Relaxed structures: HfZrS2Se2

Sheets with different numbers of (100) layers were taken from layered HfZrS2Se2, stacked as in the bulk. Indices refer to the conventional cell of the ordered crystal (P2/m). Each sheet stands free in vacuum, and its atoms and in-plane lattice relaxed.

HfZrS2Se2 (P2/m), relaxed in PBE+D3(BJ) (VASP):
{"group": "P2/m", "cell": {"a": 5.938, "b": 3.676, "c": 6.345, "beta": 91.32}, "sites": [["Hf", "1a", 0, 0, 0], ["S", "2m", 0.2403, 0, 0.6747], ["Se", "2n", 0.2732, 0.5, 0.1696], ["Zr", "1f", 0, 0.5, 0.5]]}

A sheet of HfZrS2Se2 (P2/m), 1 layer, relaxed in PBE+D3(BJ) (VASP):
6
Lattice="6.3704 0 0 0 3.6894 0 0 0 16.2439" pbc="T T F"
Se 1.04 1.845 6.496
S 4.268 0 6.703
Hf 0 0 8.122
Zr 3.185 1.845 8.122
S 2.103 0 9.541
Se 5.331 1.845 9.748

A sheet of HfZrS2Se2 (P2/m), 2 layers, relaxed in PBE+D3(BJ) (VASP):
12
Lattice="6.3578 0 0 0 3.6825 0 0 0 22.1804" pbc="T T F"
Se 1.042 1.841 6.479
S 4.258 0 6.689
Hf 0.002 0 8.108
Zr 3.18 1.841 8.111
S 2.1 0 9.535
Se 5.321 1.841 9.728
Se 1.172 1.841 12.452
S 4.394 0 12.645
Hf 0.134 0 14.073
Zr 3.314 1.841 14.069
S 2.236 0 15.491
Se 5.452 1.841 15.701
